Relaxed structures: VIr3

The amount of Mg in VIr3 was varied, by putting it in place of one V atom in cells of 32 and 16 atoms. In each cell the atoms and the lattice relaxed.

VIr3 (Pm-3m), relaxed in AM05 (VASP):
{"group": "Pm-3m", "cell": {"a": 3.788}, "sites": [["Ir", "3c", 0, 0.5, 0.5], ["V", "1a", 0, 0, 0]]}

VIr3 (Pm-3m), relaxed in r2SCAN-L (VASP):
{"group": "Pm-3m", "cell": {"a": 3.835}, "sites": [["Ir", "3c", 0, 0.5, 0.5], ["V", "1a", 0, 0, 0]]}

Mg substituting for V in VIr3 (Pm-3m), 12.5% Mg, relaxed in r2SCAN (our DFT code):
{"group": "Pm-3m", "cell": {"a": 7.632}, "sites": [["Ir", "12i", 0, 0.2545, 0.2545], ["Ir", "12j", 0.2508, 0.2508, 0.5], ["Mg", "1a", 0, 0, 0], ["V", "1b", 0.5, 0.5, 0.5], ["V", "3c", 0, 0.5, 0.5], ["V", "3d", 0, 0, 0.5]]}

Mg substituting for V in VIr3 (Pm-3m), 12.5% Mg, relaxed in PBEsol (our DFT code):
{"group": "Pm-3m", "cell": {"a": 7.601}, "sites": [["Ir", "12i", 0, 0.2545, 0.2545], ["Ir", "12j", 0.2509, 0.2509, 0.5], ["Mg", "1a", 0, 0, 0], ["V", "1b", 0.5, 0.5, 0.5], ["V", "3c", 0, 0.5, 0.5], ["V", "3d", 0, 0, 0.5]]}

Mg substituting for V in VIr3 (Pm-3m), 12.5% Mg, relaxed in r2SCAN-L (VASP):
{"group": "Pm-3m", "cell": {"a": 7.681}, "sites": [["Ir", "12i", 0, 0.2543, 0.2543], ["Ir", "12j", 0.2509, 0.2509, 0.5], ["Mg", "1a", 0, 0, 0], ["V", "1b", 0.5, 0.5, 0.5], ["V", "3c", 0, 0.5, 0.5], ["V", "3d", 0, 0, 0.5]]}

Mg substituting for V in VIr3 (Pm-3m), 12.5% Mg, relaxed in r2SCAN+SOC (our DFT code):
{"group": "Pm-3m", "cell": {"a": 7.631}, "sites": [["Ir", "12i", 0, 0.2544, 0.2544], ["Ir", "12j", 0.2508, 0.2508, 0.5], ["Mg", "1a", 0, 0, 0], ["V", "1b", 0.5, 0.5, 0.5], ["V", "3c", 0, 0.5, 0.5], ["V", "3d", 0, 0, 0.5]]}

Mg substituting for V in VIr3 (Pm-3m), 12.5% Mg, relaxed in HSE06 (our DFT code):
{"group": "Pm-3m", "cell": {"a": 7.594}, "sites": [["Ir", "12i", 0, 0.2547, 0.2547], ["Ir", "12j", 0.2507, 0.2507, 0.5], ["Mg", "1a", 0, 0, 0], ["V", "1b", 0.5, 0.5, 0.5], ["V", "3c", 0, 0.5, 0.5], ["V", "3d", 0, 0, 0.5]]}

Mg substituting for V in VIr3 (Pm-3m), 25% Mg, relaxed in r2SCAN (our DFT code):
{"group": "Im-3m", "cell": {"a": 7.644}, "sites": [["Ir", "24h", 0, 0.2535, 0.2535], ["Mg", "2a", 0, 0, 0], ["V", "6b", 0, 0, 0.5]]}

Mg substituting for V in VIr3 (Pm-3m), 25% Mg, relaxed in PBEsol (our DFT code):
{"group": "Im-3m", "cell": {"a": 7.614}, "sites": [["Ir", "24h", 0, 0.2536, 0.2536], ["Mg", "2a", 0, 0, 0], ["V", "6b", 0, 0, 0.5]]}

Mg substituting for V in VIr3 (Pm-3m), 25% Mg, relaxed in AM05 (VASP):
{"group": "Im-3m", "cell": {"a": 7.602}, "sites": [["Ir", "24h", 0, 0.2535, 0.2535], ["Mg", "2a", 0, 0, 0], ["V", "6b", 0, 0, 0.5]]}

Mg substituting for V in VIr3 (Pm-3m), 25% Mg, relaxed in r2SCAN-L (VASP):
{"group": "Im-3m", "cell": {"a": 7.694}, "sites": [["Ir", "24h", 0, 0.2534, 0.2534], ["Mg", "2a", 0, 0, 0], ["V", "6b", 0, 0, 0.5]]}

Mg substituting for V in VIr3 (Pm-3m), 25% Mg, relaxed in r2SCAN+SOC (our DFT code):
{"group": "Im-3m", "cell": {"a": 7.644}, "sites": [["Ir", "24h", 0, 0.2535, 0.2535], ["Mg", "2a", 0, 0, 0], ["V", "6b", 0, 0, 0.5]]}

Mg substituting for V in VIr3 (Pm-3m), 25% Mg, relaxed in HSE06 (our DFT code):
{"group": "Im-3m", "cell": {"a": 7.607}, "sites": [["Ir", "24h", 0, 0.2537, 0.2537], ["Mg", "2a", 0, 0, 0], ["V", "6b", 0, 0, 0.5]]}
